Relaxed structures: Li2ThAs2

In Li2ThAs2, one As atom in 18 was replaced by Se or Te. All runs used one cell of 45 atoms, in which the atoms and the lattice relaxed.

Li2ThAs2 (P-3m1), relaxed in r2SCAN:
{"group": "P-3m1", "cell": {"a": 4.307, "c": 6.971}, "sites": [["As", "2d", "1/3", "2/3", 0.762], ["Li", "2d", "1/3", "2/3", 0.38], ["Th", "1a", 0, 0, 0]]}

Se substituting for As in Li2ThAs2 (P-3m1), 1 in 18, relaxed in r2SCAN:
{"group": "R3m", "cell": {"a": 12.876, "c": 20.994}, "sites": [["As", "3a", 0, 0, 0.4755], ["As", "3a", 0, 0, 0.8094], ["As", "9b", 0.2211, 0.1106, 0.3014], ["As", "9b", 0.2221, 0.4443, 0.6357], ["As", "9b", 0.2221, 0.1111, 0.636], ["As", "18c", 0.0005, 0.3325, 0.1426], ["Li", "3a", 0, 0, 0.0126], ["Li", "3a", 0, 0, 0.3487], ["Li", "3a", 0, 0, 0.6822], ["Li", "9b", 0.2195, 0.4389, 0.7614], ["Li", "9b", 0.2218, 0.1109, 0.4292], ["Li", "9b", 0.2221, 0.4443, 0.4295], ["Li", "18c", 0.0002, 0.3334, 0.0154], ["Se", "3a", 0, 0, 0.1391], ["Th", "9b", 0.1067, 0.5534, 0.8909], ["Th", "9b", 0.1108, 0.2217, 0.5553], ["Th", "9b", 0.111, 0.222, 0.8888]]}

Se substituting for As in Li2ThAs2 (P-3m1), 1 in 18, relaxed in PBEsol:
{"group": "R3m", "cell": {"a": 12.743, "c": 20.753}, "sites": [["As", "3a", 0, 0, 0.4755], ["As", "3a", 0, 0, 0.8095], ["As", "9b", 0.2212, 0.1106, 0.3014], ["As", "9b", 0.222, 0.111, 0.6359], ["As", "9b", 0.2221, 0.4442, 0.6356], ["As", "18c", 0.0006, 0.3326, 0.1426], ["Li", "3a", 0, 0, 0.0121], ["Li", "3a", 0, 0, 0.348], ["Li", "3a", 0, 0, 0.6814], ["Li", "9b", 0.2199, 0.4399, 0.7622], ["Li", "9b", 0.2218, 0.1109, 0.43], ["Li", "9b", 0.2221, 0.4442, 0.4303], ["Li", "18c", 0, 0.3332, 0.348], ["Se", "3a", 0, 0, 0.1394], ["Th", "9b", 0.1072, 0.5536, 0.8907], ["Th", "9b", 0.1108, 0.2216, 0.5554], ["Th", "9b", 0.111, 0.222, 0.8888]]}

Te substituting for As in Li2ThAs2 (P-3m1), 1 in 18, relaxed in r2SCAN:
{"group": "R3m", "cell": {"a": 12.916, "c": 21.087}, "sites": [["As", "3a", 0, 0, 0.476], ["As", "3a", 0, 0, 0.8103], ["As", "9b", 0.2205, 0.1103, 0.637], ["As", "9b", 0.2213, 0.1107, 0.3015], ["As", "9b", 0.2217, 0.4434, 0.6346], ["As", "18c", 0.0009, 0.3335, 0.1433], ["Li", "3a", 0, 0, 0.0058], ["Li", "3a", 0, 0, 0.3486], ["Li", "3a", 0, 0, 0.6831], ["Li", "9b", 0.2144, 0.4288, 0.7598], ["Li", "9b", 0.2217, 0.1108, 0.4295], ["Li", "9b", 0.222, 0.444, 0.4304], ["Li", "18c", 0.0009, 0.3337, 0.0156], ["Te", "3a", 0, 0, 0.1336], ["Th", "9b", 0.1033, 0.5517, 0.8927], ["Th", "9b", 0.1106, 0.2212, 0.5555], ["Th", "9b", 0.1108, 0.5554, 0.5554]]}

Te substituting for As in Li2ThAs2 (P-3m1), 1 in 18, relaxed in PBEsol:
{"group": "R3m", "cell": {"a": 12.782, "c": 20.842}, "sites": [["As", "3a", 0, 0, 0.476], ["As", "3a", 0, 0, 0.8104], ["As", "9b", 0.2203, 0.1101, 0.637], ["As", "9b", 0.2213, 0.1106, 0.3014], ["As", "9b", 0.2217, 0.4434, 0.6345], ["As", "18c", 0.0011, 0.3336, 0.1433], ["Li", "3a", 0, 0, 0.0051], ["Li", "3a", 0, 0, 0.3479], ["Li", "3a", 0, 0, 0.6825], ["Li", "9b", 0.2146, 0.4291, 0.7605], ["Li", "9b", 0.2216, 0.1108, 0.4302], ["Li", "9b", 0.222, 0.444, 0.4312], ["Li", "18c", 0.0007, 0.3338, 0.0149], ["Te", "3a", 0, 0, 0.1335], ["Th", "9b", 0.1038, 0.5519, 0.8925], ["Th", "9b", 0.1105, 0.2211, 0.5556], ["Th", "9b", 0.1108, 0.5554, 0.5554]]}
